Relaxed structures: PtPd3Ga4

In PtPd3Ga4, every Pd atom was replaced by Co or Ag. Each began in the structure of PtPd3Ga4, and the atoms and the lattice relaxed within its symmetry.

PtPd3Ga4 (R3), relaxed in PBEsol (VASP):
{"group": "R3", "cell": {"a": 6.921, "c": 8.434}, "sites": [["Ga", "3a", 0, 0, 0.2233], ["Ga", "9b", 0.1053, 0.3963, 0.4329], ["Pd", "9b", 0.0245, 0.7639, 0], ["Pt", "3a", 0, 0, 0.5238]]}

PtPd3Ga4 (R3), relaxed in vdW-DF3-opt2 (Quantum ESPRESSO):
{"group": "R3", "cell": {"a": 6.974, "c": 8.494}, "sites": [["Ga", "3a", 0, 0, 0.223], ["Ga", "9b", 0.1058, 0.3959, 0.433], ["Pd", "9b", 0.0236, 0.7637, 0.0003], ["Pt", "3a", 0, 0, 0.523]]}

PtCo3Ga4 (R3), spin-polarized, relaxed in PBEsol (VASP):
{"group": "R3", "cell": {"a": 6.595, "c": 8.102}, "sites": [["Co", "9b", 0.0239, 0.7563, 0.9987], ["Ga", "3a", 0, 0, 0.2086], ["Ga", "9b", 0.1029, 0.4057, 0.4412], ["Pt", "3a", 0, 0, 0.5175]]}

PtAg3Ga4 (R3), relaxed in PBEsol (VASP):
{"group": "R3", "cell": {"a": 7.139, "c": 8.749}, "sites": [["Ag", "9b", 0.0309, 0.7732, 0.9987], ["Ga", "3a", 0, 0, 0.2368], ["Ga", "9b", 0.1068, 0.3959, 0.428], ["Pt", "3a", 0, 0, 0.5291]]}

PtAg3Ga4 (R3), relaxed in vdW-DF3-opt2 (Quantum ESPRESSO):
{"group": "R3", "cell": {"a": 7.199, "c": 8.868}, "sites": [["Ag", "9b", 0.0306, 0.7746, 0.9982], ["Ga", "3a", 0, 0, 0.238], ["Ga", "9b", 0.108, 0.3949, 0.4279], ["Pt", "3a", 0, 0, 0.5297]]}

PtCo3Ga4 (R3), held on the lattice of PtPd3Ga4, spin-polarized, relaxed in r2SCAN (VASP):
{"group": "R3", "cell": {"a": 6.96, "c": 8.466}, "sites": [["Co", "9b", 0.0133, 0.7552, 0.0013], ["Ga", "3a", 0, 0, 0.2121], ["Ga", "9b", 0.1059, 0.4033, 0.4396], ["Pt", "3a", 0, 0, 0.5109]]}

PtCo3Ga4 (R3), held on the lattice of PtPd3Ga4, spin-polarized, relaxed in PBEsol (VASP):
{"group": "R3", "cell": {"a": 6.921, "c": 8.434}, "sites": [["Co", "9b", 0.013, 0.7547, 0.0007], ["Ga", "3a", 0, 0, 0.2096], ["Ga", "9b", 0.1052, 0.4034, 0.4407], ["Pt", "3a", 0, 0, 0.5118]]}
